Computed properties of Ag2ZrSe3 (Cmc21)

This crystal was modelled from Ag2SnSe3 (Cmc21) by replacing Sn by Zr.

Method
Structure relaxed by PBEsol in the program VASP. Also run on that structure: the hybrid HSE06 (VASP) and r2SCAN (GPAW). Relaxed separately: the machine-learned potential MACE-MPA-0.

Computing times, on virtual CPUs of a shared Intel Xeon server
Method | k-points | One run
PBEsol (VASP) | 5×5×5 | not given
r2SCAN (GPAW) | 5×5×5 | 19 min on 8 CPUs
TASK (VASP) | 5×5×5 | not given
HSE06 (VASP) | 3×3×3 | not given
MACE-MPA-0 | n/a | under 1 s on 1 CPU
One run is the wall time to compute the 12-atom cell from scratch, at fixed geometry with those k-points, plus any analysis of its bands, orbitals and charges, which differs between methods.

Structure
data_Ag2ZrSe3
_symmetry_space_group_name_H-M 'Cmc21'
_symmetry_Int_Tables_number 36
_cell_length_a 11.791
_cell_length_b 7.228
_cell_length_c 7.062
_cell_angle_alpha 90
_cell_angle_beta 90
_cell_angle_gamma 90
loop_
_atom_site_label
_atom_site_fract_x
_atom_site_fract_y
_atom_site_fract_z
Se1 0 0.6607 0.2057
Se2 0.1757 0.1379 0.1137
Ag1 0.1365 0.1956 0.4597
Zr1 0 0.3275 0.0704

Zr has 4 Se at 2.50 to 2.59 Å; Ag has 4 Se at 2.52 to 2.75 Å.

Properties
Band gap (eV): PBEsol gives 0.64, HSE06 gives 1.32, r2SCAN gives 0.87
Formation energy (eV/atom): PBEsol gives −0.545, MACE-MPA-0 gives −0.587
Volume per atom (Å³): PBEsol gives 25.08, MACE-MPA-0 gives 27.82
Bulk modulus (GPa): MACE-MPA-0 gives 19
Harmonic-mean hole mass (m_e): PBEsol gives 0.48

In PBEsol the gap is direct; the valence edge is mainly Se p and Ag d.

Stability
At 0 K, MACE-MPA-0 finds no imaginary vibration at the zone centre.